Computed properties of CuNiV2O7 (Cc)

This crystal was built from Cu2V2O7 (C2/c) by replacing 50% of the Cu by Ni in an ordered pattern.

How was it computed?
We optimised the atoms and lattice with plane-wave r2SCAN in our DFT code, keeping the symmetry. For comparison we relaxed it with the hybrid HSE06 (our DFT code).

Computing times, on virtual CPUs of a shared AMD EPYC server
Method | k-points | One run
r2SCAN (our DFT code) | 4×4×3 | 2.5 min on 2 CPUs
OFR2 (VASP) | 4×4×3 | not given
r2SCAN+rVV10 (our DFT code) | 4×4×3 | 98 s on 2 CPUs
HSE06 (our DFT code) | 3×3×2 | 2.8 min on 4 CPUs
HSEsol (our DFT code) | 3×3×2 | 2.9 min on 4 CPUs
HSE06 (VASP) | 3×3×2 | not given
PBEsol+DMFT (w2dynamics) | 6×6×4 | not given
One run is the wall time to compute the 22-atom cell from scratch, at fixed geometry with those k-points, plus any analysis of its bands, orbitals and charges, which differs between methods. Semilocal runs correct the energies, forces and stresses of HSE06 (our DFT code) and HSEsol (our DFT code) for a coarse k-mesh, and a single run's time leaves them out. DMFT's k-points and times are for primitive cells, which can have fewer atoms, and one run covers its bands and all the iterations of its loop.

The HSE06 k-mesh is coarse, which can put its gap about 0.05 eV off. Bulk CuNiV2O7 was computed with parallel spins. At its relaxed geometry under PBEsol, the lower of two antiparallel starts ends within 15 meV per magnetic atom, so the true order is left open. A review of the runs doubts the band gap and spin moment per atom from AM05 (SIESTA), as the run may have ended in a false, metastable or unconverged electronic or spin state.

Where are the atoms?
data_CuNiV2O7
_symmetry_space_group_name_H-M 'Cc'
_symmetry_Int_Tables_number 9
_cell_length_a 7.622
_cell_length_b 7.997
_cell_length_c 10.125
_cell_angle_alpha 90
_cell_angle_beta 110.37
_cell_angle_gamma 90
loop_
_atom_site_label
_atom_site_fract_x
_atom_site_fract_y
_atom_site_fract_z
O1 0.0048 0.3717 0.2571
O2 0.1214 0.0961 0.6045
O3 0.3923 0.4125 0.3988
O4 0.2319 0.0986 0.3655
O5 0.2822 0.595 0.1353
O6 0.2324 0.7435 0.3693
O7 0.2535 0.2492 0.1263
V1 0.2261 0.2809 0.2878
V2 0.2792 0.2242 0.7147
Ni1 0.168 0.0731 0.9781
Cu1 0.3081 0.4267 0.0126

What does the calculation predict?
Property | Method and value
Band gap (eV) | r2SCAN gives 0.94, HSE06 gives 3.05
Formation energy (eV/atom) | r2SCAN gives −1.965, HSE06 gives −1.970
Spin moment per atom (μB) | r2SCAN gives 0.27, HSE06 gives 0.27
Volume per atom (Å³) | r2SCAN gives 13.15, HSE06 gives 13.36

In r2SCAN the valence edge is mainly O p and Ni d; the conduction edge is mainly Cu d and V d. In VASP, PBEsol converged to another spin state. Local-orbital AM05 in the program SIESTA disagrees on the band gap, giving 0.00 eV. PBEsol in our DFT code disagrees on the band gap, giving 0.05 eV. Dynamical mean-field theory (PBEsol+DMFT in w2dynamics; U = 9.4 eV and J = 0.98 eV on Cu d; U = 8.9 eV and J = 0.93 eV on Ni d; U = 5.8 eV and J = 0.64 eV on V d; a static U of 8 eV on O p) describes the paramagnet at 600 K. Such results depend on U and J, and a gap is typically 0.6 eV off. The paramagnet is an insulator, whose states are 55% V and Ni and Cu d just below the gap and 81% just above. It has a gap of about 2.5 eV and unscreened d moments of up to 1.8 μB.

What is known of its stability?
At 0 K, PBEsol in our DFT code finds no imaginary vibration at the zone centre.